Tetragonal Nb9Fe2Co2Si from first principles

The starting structure is that of Nb9Co4Ge (I4/mcm), with the Co on one of its sites replaced by Fe, and Ge replaced by Si.

Method
VASP relaxed the atoms and the lattice in PBE, with PBE PAW potentials (Si, Fe_pv, Co, Nb_pv), a 520 eV cutoff, Gaussian smearing of 0.1 eV and 6×6×6 k-points along the computed cell's own vectors. The spins are collinear and spin–orbit coupling is left out, so no moment has an orbital part. An atom's moment is the part within a sphere round it, so the atoms' moments needn't add up to the cell's. In a test, such moments on V to Ni lay typically 0.2 to 0.4 μB from measured ordered moments. In a test, a search of spin orders like the one below ended with antiparallel spins for three in four known antiferromagnets, and with parallel ones for seven in eight ferromagnets.

Computing times, on virtual CPUs of a shared Intel Xeon server
Method | k-points | Work | Runs | Total CPU time
PBE (VASP) | 6×6×6 | 1 cell of 28 atoms, relaxed | 6 | 26 h
A total includes any relaxation, mostly from another method's geometry, and further runs for band edges, spin states, other properties or references, whose cells and meshes can differ.

The PBE formation energy is against the pure elements, each relaxed by the same method, and has no fitted corrections. In a test on known compounds, such values lay typically 0.05 eV per atom from measured enthalpies, and over 0.18 in one case of ten. It doesn't show whether the crystal is stable against other compounds.

Results
Property | Method and value
Net spin moment of the 28-atom cell | PBE gives 0.00 μB
Formation energy | PBE gives −0.198 eV/atom
Volume | PBE gives 15.72 Å³ per atom

In PBE the state given has antiparallel spins that cancel, and no gap or one of under 0.1 eV. Its spins started with sizes of 3 μB on Fe. The crystal was first relaxed from a start with parallel spins, and two other patterns of signs were then tried at that geometry. The lower lay 10 meV per atom of Fe below the first state, so it was relaxed in its turn and is the one given. The first had parallel spins, with a net moment of 6.67 μB for this cell. So small a difference leaves the true order open. The relaxation kept the symmetry of the atoms and their starting spins. Any distortions of under 0.02 Å were then averaged out.

Structure
The crystal is tetragonal (I4/mcm). Its 28-atom cell in fractional coordinates:
a, b, c = 5.02, 9.696, 9.696 Å; α, β, γ = 93.84°, 105°, 75°
Si 0.75 0 0
Si 0.25 0 0
Fe 0.5 0.5 0
Fe 0 0.5 0
Fe 0 0 0.5
Fe 0.5 0 0.5
Co 0.6335 0.5 0.767
Co 0.8665 0.767 0.5
Co 0.1335 0.233 0.5
Co 0.3665 0.5 0.233
Nb 0.7047 0.2269 0.6362
Nb 0.3393 0.077 0.7556
Nb 0.1607 0.7556 0.077
Nb 0.9163 0.923 0.7556
Nb 0.0837 0.077 0.2444
Nb 0.0685 0.6362 0.7731
Nb 0.8393 0.2444 0.923
Nb 0.5837 0.7556 0.923
Nb 0.5685 0.2269 0.3638
Nb 0.2953 0.7731 0.3638
Nb 0.6607 0.923 0.2444
Nb 0.7953 0.6362 0.2269
Nb 0.9315 0.3638 0.2269
Nb 0.75 0.5 0.5
Nb 0.4315 0.7731 0.6362
Nb 0.25 0.5 0.5
Nb 0.4163 0.2444 0.077
Nb 0.2047 0.3638 0.7731

Spin moments in μB, in the same order of atoms:
PBE: 0.00 0.00 1.64 1.64 −1.64 −1.64 0.40 −0.40 −0.40 0.40 0.08 0.01 −0.01 0.01 0.01 −0.08 −0.01 −0.01 0.08 0.08 0.01 −0.08 −0.08 0.00 0.08 0.00 −0.01 −0.08